Relaxed structures: GaAlBAs3

In GaAlBAs3, one As atom in 24 (site 6 of 6) was replaced by Si, S or Se. All runs used one cell of 48 atoms, in which the atoms and the lattice relaxed.

GaAlBAs3 (Pm), relaxed in PBEsol:
{"group": "Pm", "cell": {"a": 6.64, "b": 3.768, "c": 9.311, "beta": 90.88}, "sites": [["Al", "1a", 0.9944, 0, 0.9886], ["Al", "1b", 0.8387, 0.5, 0.3313], ["As", "1a", 0.0359, 0, 0.7317], ["As", "1a", 0.3477, 0, 0.0724], ["As", "1a", 0.6697, 0, 0.4251], ["As", "1b", 0.1751, 0.5, 0.4396], ["As", "1b", 0.4735, 0.5, 0.7681], ["As", "1b", 0.7921, 0.5, 0.066], ["B", "1b", 0.1803, 0.5, 0.6665], ["B", "1b", 0.4847, 0.5, 0.9954], ["Ga", "1a", 0.3376, 0, 0.3336], ["Ga", "1a", 0.6702, 0, 0.6817]]}

GaAlBAs3 (Pm), relaxed in HSE06:
{"group": "Pm", "cell": {"a": 6.659, "b": 3.778, "c": 9.336, "beta": 90.97}, "sites": [["Al", "1a", 0.9955, 0, 0.9887], ["Al", "1b", 0.8379, 0.5, 0.3317], ["As", "1a", 0.0343, 0, 0.7324], ["As", "1a", 0.3484, 0, 0.0722], ["As", "1a", 0.6695, 0, 0.4241], ["As", "1b", 0.1739, 0.5, 0.4396], ["As", "1b", 0.4739, 0.5, 0.7678], ["As", "1b", 0.7947, 0.5, 0.0666], ["B", "1b", 0.1795, 0.5, 0.6671], ["B", "1b", 0.4865, 0.5, 0.9953], ["Ga", "1a", 0.3368, 0, 0.3338], ["Ga", "1a", 0.6691, 0, 0.6806]]}

Si substituting for As (site 6 of 6) in GaAlBAs3 (Pm), 1 in 24, relaxed in PBEsol:
48
Lattice="-6.6582 7.4733 -0.07 -6.6582 -7.4733 -0.07 -6.5593 0 9.2568" pbc="T T T"
B -10.093 -1.864 -0.059
Al -6.689 -3.731 0.041
B -3.435 -1.873 0.011
Al -13.347 -0.005 -0.029
Al -6.694 0.009 0.05
B -10.103 1.868 -0.045
B -3.428 1.868 0.01
Al -6.694 3.728 0.05
Si -10.217 1.868 2.003
As -3.482 -1.896 2.127
As -10.14 -1.84 2.057
As -3.479 1.868 2.126
As -6.387 -3.738 2.436
As -13.045 0.002 2.366
As -6.387 -0.002 2.445
As -6.387 3.739 2.445
Ga -8.806 -3.717 2.877
Ga -2.148 -0.019 2.947
Ga -8.825 0.111 2.851
Ga -8.825 3.625 2.851
B -12.077 -1.863 2.981
B -12.054 1.868 2.982
B -5.418 -1.874 3.051
B -5.416 1.868 3.053
As -12.097 -1.858 5.093
As -12.103 1.868 5.095
As -5.439 -1.879 5.163
As -15.467 0.004 5.193
As -8.799 -0.006 5.242
As -5.442 1.868 5.168
As -8.799 3.743 5.242
As -8.809 -3.741 5.262
Ga -17.666 -0.008 6.034
Ga -11.008 -3.729 6.104
Al -14.318 -1.866 6.096
Ga -10.988 0.009 6.107
Al -14.312 1.868 6.11
Ga -10.988 3.728 6.107
Al -7.66 -1.87 6.166
Al -7.671 1.868 6.165
As -10.911 -3.735 8.529
As -17.569 -0.001 8.459
As -10.909 0 8.541
As -10.909 3.737 8.541
As -14.612 -1.863 8.561
As -7.954 -1.874 8.631
As -14.623 1.868 8.564
As -7.949 1.868 8.631

Si substituting for As (site 6 of 6) in GaAlBAs3 (Pm), 1 in 24, relaxed in r2SCAN:
48
Lattice="-6.6704 7.5131 -0.0642 -6.6704 -7.5131 -0.0642 -6.5797 0 9.285" pbc="T T T"
B -10.094 -1.873 -0.051
Al -6.695 -3.75 0.041
B -3.424 -1.883 0.013
Al -13.365 -0.007 -0.023
Al -6.699 0.009 0.048
B -10.101 1.878 -0.027
B -3.417 1.878 0.013
Al -6.699 3.747 0.048
Si -10.221 1.878 2.029
As -10.155 -1.853 2.077
As -3.484 -1.904 2.141
As -3.481 1.878 2.141
As -6.42 -3.755 2.435
As -13.091 -0.001 2.371
As -6.421 -0.001 2.444
As -6.421 3.758 2.444
Ga -8.832 -3.738 2.91
Ga -8.849 0.103 2.892
Ga -8.849 3.654 2.892
B -12.108 -1.873 2.998
Ga -2.161 -0.018 2.974
B -12.073 1.878 2.994
B -5.438 -1.883 3.062
B -5.435 1.878 3.065
As -12.133 -1.87 5.124
As -12.139 1.878 5.123
As -5.462 -1.887 5.188
As -15.506 0.002 5.229
As -5.464 1.878 5.194
As -8.835 -3.758 5.294
As -8.826 -0.004 5.281
As -8.826 3.761 5.281
Ga -11.039 -3.749 6.125
Al -14.36 -1.876 6.115
Ga -17.709 -0.007 6.061
Ga -11.024 0.009 6.126
Al -14.357 1.878 6.123
Ga -11.024 3.748 6.126
Al -7.69 -1.88 6.179
Al -7.697 1.878 6.181
As -17.61 -0.002 8.492
As -10.939 -3.754 8.556
As -14.621 -1.873 8.582
As -7.951 -1.884 8.646
As -10.936 0 8.566
As -14.63 1.878 8.58
As -7.945 1.878 8.649
As -10.936 3.756 8.566

Si substituting for As (site 6 of 6) in GaAlBAs3 (Pm), 1 in 24, relaxed in HSE06:
48
Lattice="-6.6726 7.4996 -0.0714 -6.6726 -7.4996 -0.0714 -6.5719 0 9.2832" pbc="T T T"
B -10.104 -1.87 -0.061
Al -6.698 -3.743 0.037
B -3.432 -1.88 0.01
Al -13.371 -0.006 -0.035
Al -6.703 0.01 0.045
B -10.112 1.875 -0.045
B -3.424 1.875 0.011
Al -6.703 3.74 0.045
Si -10.233 1.875 2.01
As -3.491 -1.904 2.134
As -10.164 -1.846 2.062
As -3.485 1.875 2.133
As -6.413 -3.75 2.432
As -13.086 0 2.361
As -6.412 -0.001 2.441
As -6.412 3.751 2.441
Ga -8.831 -3.73 2.896
Ga -8.844 0.105 2.88
Ga -8.844 3.645 2.88
B -12.109 -1.868 2.983
Ga -2.159 -0.02 2.968
B -12.082 1.875 2.981
B -5.437 -1.882 3.054
B -5.433 1.875 3.057
As -12.13 -1.865 5.104
As -12.136 1.875 5.104
As -5.457 -1.884 5.176
As -15.499 0.002 5.214
As -5.459 1.875 5.181
As -8.826 -3.752 5.286
As -8.817 -0.004 5.274
As -8.817 3.754 5.274
Ga -17.707 -0.008 6.046
Ga -11.035 -3.742 6.117
Al -14.354 -1.872 6.108
Ga -11.019 0.009 6.121
Al -14.349 1.875 6.117
Ga -11.019 3.741 6.121
Al -7.681 -1.877 6.18
Al -7.688 1.875 6.181
As -17.603 -0.002 8.482
As -10.93 -3.748 8.553
As -14.625 -1.869 8.578
As -7.953 -1.881 8.649
As -10.927 0 8.566
As -14.635 1.875 8.576
As -10.927 3.75 8.566
As -7.947 1.875 8.651

Se substituting for As (site 6 of 6) in GaAlBAs3 (Pm), 1 in 24, relaxed in PBEsol (doubtful):
48
Lattice="-6.6587 7.5531 -0.0295 -6.6587 -7.5531 -0.0295 -6.6165 0 9.268" pbc="T T T"
B -10.093 -1.886 -0.014
B -3.434 -1.891 0.016
Al -13.354 0.009 0.043
B -3.435 1.888 0.018
Al -6.695 -3.785 0.073
Al -6.69 -0.011 0.057
Al -6.69 3.788 0.057
As -10.168 -1.881 2.102
As -3.51 -1.895 2.131
Se -10.159 1.888 2.113
As -3.493 1.888 2.138
As -13.079 0.001 2.443
As -6.42 -3.778 2.473
As -6.374 0.001 2.453
As -6.374 3.776 2.453
Ga -8.849 -3.774 2.92
Ga -8.779 -0.078 2.929
Ga -2.19 -0.003 2.95
Ga -8.779 3.855 2.929
B -12.102 -1.878 3.05
B -5.444 -1.899 3.079
B -12.218 1.888 3.093
B -5.43 1.888 3.071
As -12.131 -1.897 5.162
As -5.473 -1.88 5.191
As -12.139 1.888 5.178
As -5.464 1.888 5.184
As -8.833 -3.776 5.308
As -15.492 -0.001 5.279
As -8.85 0.013 5.307
As -8.85 3.763 5.307
Ga -11.033 -3.783 6.15
Ga -17.692 0.006 6.12
Al -14.363 -1.895 6.15
Al -7.704 -1.882 6.18
Ga -11.054 -0.008 6.152
Al -14.365 1.888 6.166
Al -7.69 1.888 6.183
Ga -11.054 3.785 6.152
As -10.961 -3.779 8.586
As -14.666 -1.896 8.618
As -8.008 -1.88 8.648
As -17.62 0.003 8.557
As -10.96 0 8.58
As -14.658 1.888 8.633
As -8.01 1.888 8.643
As -10.96 3.776 8.58
B -16.694 1.888 9.218

Se substituting for As (site 6 of 6) in GaAlBAs3 (Pm), 1 in 24, relaxed in r2SCAN (doubtful: this method may have relaxed the cell to another structure than the given one):
48
Lattice="-6.6929 7.5752 -0.013 -6.6929 -7.5752 -0.013 -6.6735 0 9.3233" pbc="T T T"
B -10.114 -1.889 0.013
B -3.421 -1.899 0.026
B -3.426 1.894 0.03
Al -6.699 -3.815 0.099
Al -13.392 0.028 0.086
Al -6.694 -0.018 0.064
Al -6.694 3.805 0.064
As -10.225 -1.862 2.146
Se -10.089 1.894 2.073
As -3.532 -1.926 2.159
As -3.512 1.894 2.166
As -6.517 -3.811 2.512
As -13.21 0.024 2.499
As -6.425 -0.016 2.464
As -6.425 3.804 2.464
Ga -8.819 -0.053 2.95
Ga -8.819 3.841 2.95
Ga -8.941 -3.765 2.969
Ga -2.248 -0.022 2.982
B -12.185 -1.866 3.097
B -5.492 -1.921 3.11
B -5.471 1.894 3.093
B -12.56 1.894 3.279
As -12.225 -1.9 5.224
As -5.532 -1.887 5.237
As -5.519 1.894 5.224
As -15.601 -0.008 5.347
As -8.916 0.017 5.336
As -12.257 1.894 5.293
As -8.916 3.77 5.336
As -8.908 -3.779 5.36
Ga -11.114 -3.792 6.2
Al -14.471 -1.907 6.205
Al -7.778 -1.88 6.218
Ga -17.807 0.004 6.187
Ga -11.122 -0.016 6.196
Al -14.49 1.894 6.217
Al -7.76 1.894 6.212
Ga -11.122 3.803 6.196
As -11.012 -3.798 8.645
As -17.705 0.011 8.632
As -11.021 -0.005 8.633
As -11.021 3.793 8.633
As -14.718 -1.912 8.686
As -8.025 -1.875 8.699
As -14.68 1.894 8.66
As -8.039 1.894 8.68
B -16.694 1.894 9.282

Se substituting for As (site 6 of 6) in GaAlBAs3 (Pm), 1 in 24, relaxed in HSE06:
48
Lattice="-6.6726 7.5843 -0.0388 -6.6726 -7.5843 -0.0388 -6.6173 0 9.271" pbc="T T T"
B -10.101 -1.894 -0.028
B -3.428 -1.898 0.011
Al -13.374 0.009 0.022
Al -6.695 -0.012 0.048
B -3.43 1.896 0.012
Al -6.695 3.804 0.048
Al -6.701 -3.801 0.06
As -10.185 -1.89 2.094
As -3.512 -1.902 2.133
Se -10.163 1.896 2.101
As -3.498 1.896 2.137
As -13.113 0.001 2.422
As -6.395 0.001 2.443
As -6.395 3.791 2.443
As -6.44 -3.793 2.461
Ga -8.874 -3.791 2.918
Ga -8.8 -0.082 2.931
Ga -8.8 3.874 2.931
B -12.131 -1.886 3.032
Ga -2.202 -0.001 2.957
B -5.458 -1.906 3.071
B -12.261 1.896 3.078
B -5.445 1.896 3.064
As -12.157 -1.903 5.152
As -5.484 -1.889 5.191
As -12.164 1.896 5.17
As -5.476 1.896 5.185
As -8.847 -3.788 5.312
As -15.52 -0.004 5.274
As -8.859 0.013 5.312
As -8.859 3.779 5.312
Ga -11.057 -3.798 6.139
Al -14.39 -1.902 6.137
Ga -17.73 0.006 6.101
Ga -11.073 -0.01 6.141
Al -14.401 1.896 6.143
Ga -11.073 3.802 6.141
Al -7.718 -1.89 6.176
Al -7.703 1.896 6.177
As -17.636 0.002 8.546
As -10.963 -3.794 8.584
As -14.665 -1.904 8.609
As -7.993 -1.888 8.648
As -10.963 0 8.578
As -14.653 1.896 8.616
As -7.995 1.896 8.642
As -10.963 3.792 8.578
B -16.699 1.896 9.198
